Co2Sn3 (R-3c)

Co2Sn3 was modelled from Au2Sn3 (P63/mmc; itself a constructed crystal) by replacing Au by Co, then relaxing it anew from a structure of space group R-3c.

Method
VASP relaxed the cell in r2SCAN, with PBE PAW potentials (Co, Sn_d), a 450 eV cutoff, Gaussian smearing of 0.1 eV. A copy was also relaxed with PBEsol (VASP) and the machine-learned potential PET-OMat-S.

Computing times, on virtual CPUs of a shared AMD EPYC server
Method | k-points | One run
r2SCAN (VASP) | 6×6×6 | not given
r2SCAN (GPAW) | 6×6×6 | 5.6 min on 8 CPUs
PBEsol (VASP) | 6×6×6 | not given
PET-OMat-S | n/a | under 1 s on 1 CPU
PBEsol+DMFT (w2dynamics) | 6×6×6 | not given
One run is the wall time to compute the 10-atom cell from scratch, at fixed geometry with those k-points, plus any analysis of its bands, orbitals and charges, which differs between methods. DMFT's k-points and times are for primitive cells, which can have fewer atoms, and one run covers its bands and all the iterations of its loop.

The cell's proportions changed by 27% as it relaxed. A machine-learned potential finds that this structure, once disturbed, distorts and gains at least 11 meV per atom. The properties listed below are for a state with no moment on Co. The density of states is a broadened average over interpolated bands, and can be 20% or more from the value at the Fermi level itself.

Structure
The crystal is trigonal (R-3c). Its primitive cell in POSCAR format:
Co2Sn3
1.0
3.0937 1.7862 5.778
-3.0937 1.7862 5.778
0 -3.5723 5.778
Sn Co
6 4
Direct
0.5996 0.9004 0.25
0.4004 0.0996 0.75
0.25 0.5996 0.9004
0.75 0.4004 0.0996
0.9004 0.25 0.5996
0.0996 0.75 0.4004
0.1714 0.1714 0.1714
0.8286 0.8286 0.8286
0.3286 0.3286 0.3286
0.6714 0.6714 0.6714

Properties
Method | Formation energy (eV/atom) | Volume per atom (Å³) | Density of states at E_F (states/eV per atom)
r2SCAN | 0.144 | 19.16 | 0.83
PBEsol | −0.060 | 18.72 | 0.84
PET-OMat-S | −0.020 | 19.67 | n/a

It has no band gap in r2SCAN, and the states at the Fermi level are mainly Co d. Dynamical mean-field theory (PBEsol+DMFT in w2dynamics; U = 7.3 eV and J = 0.88 eV on Co d) describes the paramagnet at 600 K. Such results depend on U and J. The paramagnet is a Fermi liquid. It has a mass enhancement of 1.4 and no large unscreened d moment.

Stability
At 0 K, PET-OMat-S finds it unstable against strain. In r2SCAN another structure, of space group P63/mmc, lies 39 meV/atom lower.